Relaxed structures: Ag2ZnGeS4

Films of Ag2ZnGeS4 were cut with (010) or (110) faces. Each has the bulk's composition, and bare surfaces. Indices refer to the conventional cell of the ordered crystal (Pmn21). The in-plane lattice was held at the bulk's, and all atoms relaxed.

Ag2ZnGeS4 (Pmn21), relaxed in PBEsol:
{"group": "Pmn2_1", "cell": {"a": 7.432, "b": 6.952, "c": 6.45}, "sites": [["Ag", "4b", 0.2436, 0.8298, 0.9985], ["Ge", "2a", 0, 0.3384, 0.0157], ["S", "2a", 0, 0.3453, 0.6688], ["S", "2a", 0, 0.6296, 0.1584], ["S", "4b", 0.2458, 0.1725, 0.1166], ["Zn", "2a", 0, 0.6458, 0.521]]}

The (010) surface of Ag2ZnGeS4 (Pmn21), 13.9 Å film, relaxed in HSE06:
32
Lattice="6.5216 0 0 0 7.5141 0 0 0 24.5372" pbc="T T F"
S 0.666 1.816 6.294
S 0.666 5.698 6.294
Ag 3.031 1.924 6.82
Ag 3.031 5.59 6.82
Ge 0.152 0 7.494
S 4.435 0 7.646
Zn 0.246 3.757 7.604
S 4.367 3.757 7.897
S 1.062 0 9.529
Zn 3.43 0 9.751
S 1.186 3.757 9.755
Ge 3.405 3.757 9.899
Ag 0.047 1.827 11.032
S 4.033 1.929 11.031
S 4.033 5.585 11.031
Ag 0.047 5.688 11.032
S 0.772 1.828 13.506
Ag 3.308 1.93 13.505
Ag 3.308 5.584 13.505
S 0.772 5.686 13.506
Ge 0.144 0 14.638
S 4.447 0 14.782
Zn 0.169 3.757 14.786
S 4.322 3.757 15.008
S 1.106 0 16.64
Zn 3.507 0 16.933
S 1.175 3.757 16.891
Ge 3.412 3.757 17.043
Ag 6.292 1.833 17.718
Ag 6.292 5.681 17.718
S 3.927 1.941 18.243
S 3.927 5.573 18.243

The (010) surface of Ag2ZnGeS4 (Pmn21), 13.9 Å film, relaxed in PBEsol:
32
Lattice="6.4498 0 0 0 7.4317 0 0 0 24.5372" pbc="T T F"
S 0.681 1.812 6.375
S 0.681 5.62 6.375
Ag 2.962 1.954 7.027
Ag 2.962 5.478 7.027
Ge 0.145 0 7.595
S 4.341 0 7.701
Zn 0.3 3.716 7.686
S 4.368 3.716 7.977
S 1.052 0 9.643
Zn 3.395 0 9.805
S 1.139 3.716 9.844
Ge 3.374 3.716 9.977
Ag 0.022 1.805 11.037
Ag 0.022 5.627 11.037
S 4.009 1.875 11.107
S 4.009 5.557 11.107
S 0.784 1.841 13.431
S 0.784 5.591 13.431
Ag 3.247 1.911 13.501
Ag 3.247 5.52 13.501
Ge 0.149 0 14.56
S 4.364 0 14.693
Zn 0.17 3.716 14.733
S 4.277 3.716 14.894
S 1.143 0 16.561
S 1.116 3.716 16.837
Zn 3.525 0 16.851
Ge 3.37 3.716 16.942
Ag 6.187 1.762 17.51
Ag 6.187 5.67 17.51
S 3.906 1.904 18.162
S 3.906 5.528 18.162

The (010) surface of Ag2ZnGeS4 (Pmn21), 13.9 Å film, relaxed in r2SCAN:
32
Lattice="6.5037 0 0 0 7.4518 0 0 0 24.5372" pbc="T T F"
S 0.662 1.814 6.289
S 0.662 5.638 6.289
Ag 2.994 1.953 6.891
Ag 2.994 5.499 6.891
Ge 0.144 0 7.499
Zn 0.279 3.726 7.616
S 4.409 0 7.658
S 4.4 3.726 7.941
S 1.077 0 9.529
Zn 3.43 0 9.759
S 1.18 3.726 9.767
Ge 3.402 3.726 9.929
Ag 0.034 1.79 11.021
Ag 0.034 5.662 11.021
S 4.021 1.893 11.064
S 4.021 5.559 11.064
S 0.769 1.833 13.473
Ag 3.286 1.936 13.517
Ag 3.286 5.516 13.517
S 0.769 5.619 13.473
Ge 0.15 0 14.609
S 4.432 0 14.77
Zn 0.178 3.726 14.778
S 4.329 3.726 15.008
S 1.148 0 16.596
Zn 3.531 0 16.921
S 1.157 3.726 16.879
Ge 3.396 3.726 17.038
Ag 6.246 1.773 17.646
Ag 6.246 5.679 17.646
S 3.914 1.912 18.248
S 3.914 5.54 18.248

The (110) surface of Ag2ZnGeS4 (Pmn21), 10.2 Å film, relaxed in HSE06:
32
Lattice="10.351 0 0 0 6.5216 0 0 0 22.0954" pbc="T T F"
S 9.515 4.316 6.401
S 6.905 0.705 6.86
Ag 7.458 3.091 7.067
Zn 9.059 6.46 7.065
S 2.551 3.959 7.462
S 0.515 1.169 7.707
Ge 0.504 3.428 7.955
Ag 2.587 6.317 8.098
Ge 6.407 0.141 8.962
S 6.405 4.43 8.966
Ag 4.021 3.45 9.398
S 4.363 0.873 9.469
Ag 0.006 0.053 10.04
S 10.197 4.014 10.046
S 7.929 1.043 10.309
Zn 7.914 3.428 10.427
Zn 3.817 0.167 11.668
S 3.802 4.304 11.786
S 1.535 0.753 12.05
Ag 1.375 3.314 12.055
S 7.368 4.134 12.626
Ag 7.711 0.189 12.697
S 5.326 1.169 13.13
Ge 5.324 3.402 13.134
Ag 9.144 3.057 13.997
Ge 0.877 0.168 14.14
S 0.865 4.43 14.388
S 9.18 0.698 14.634
Zn 2.672 3.199 15.03
Ag 4.274 6.352 15.029
S 4.826 3.966 15.236
S 2.216 1.056 15.694

The (110) surface of Ag2ZnGeS4 (Pmn21), 10.2 Å film, relaxed in PBEsol:
32
Lattice="10.1763 0 0 0 6.4498 0 0 0 22.0954" pbc="T T F"
S 9.378 4.266 6.463
S 6.85 0.726 6.91
Ag 7.425 3.036 7.225
Zn 8.96 6.371 7.204
S 2.594 3.916 7.472
S 0.634 1.113 7.712
Ge 0.549 3.373 8.018
Ag 2.589 6.157 8.324
Ge 6.325 0.154 9.011
S 6.292 4.357 8.993
Ag 3.945 3.482 9.447
S 4.287 0.951 9.519
Ag 0.024 0.018 9.94
S 10.084 3.983 10.129
S 7.892 1.05 10.342
Zn 7.819 3.407 10.434
Zn 3.715 0.183 11.662
S 3.641 4.275 11.753
S 1.45 0.758 11.966
Ag 1.334 3.243 12.155
Ag 7.588 0.258 12.648
S 7.246 4.176 12.576
S 5.241 1.132 13.103
Ge 5.209 3.379 13.085
Ag 8.945 2.933 13.771
Ge 0.809 0.148 14.077
S 0.724 4.338 14.383
S 8.94 0.691 14.623
Zn 2.573 3.147 14.891
Ag 4.108 6.261 14.87
S 4.684 3.95 15.185
S 2.156 1.041 15.633

The (110) surface of Ag2ZnGeS4 (Pmn21), 10.2 Å film, relaxed in r2SCAN:
32
Lattice="10.2832 0 0 0 6.5037 0 0 0 22.0954" pbc="T T F"
S 9.408 4.306 6.425
S 6.836 0.695 6.861
Ag 7.39 3.059 7.145
Zn 8.978 6.438 7.107
S 2.531 3.941 7.449
S 0.525 1.143 7.67
Ge 0.484 3.401 7.953
Ag 2.553 6.243 8.253
Ge 6.342 0.144 8.97
S 6.315 4.413 8.995
S 4.315 0.926 9.502
Ag 3.884 3.512 9.462
Ag 0.034 0.036 10.004
S 10.133 3.993 10.063
S 7.908 1.065 10.271
Zn 7.857 3.436 10.417
Zn 3.797 0.184 11.678
S 3.747 4.317 11.824
S 1.522 0.741 12.033
Ag 1.338 3.288 12.091
Ag 7.77 0.26 12.633
S 7.339 4.178 12.593
S 5.34 1.161 13.101
Ge 5.313 3.396 13.125
Ag 9.102 2.991 13.842
Ge 0.887 0.149 14.142
S 0.847 4.395 14.425
S 9.123 0.689 14.647
Ag 4.265 6.311 14.95
Zn 2.677 3.186 14.988
S 4.819 3.947 15.235
S 2.246 1.054 15.67
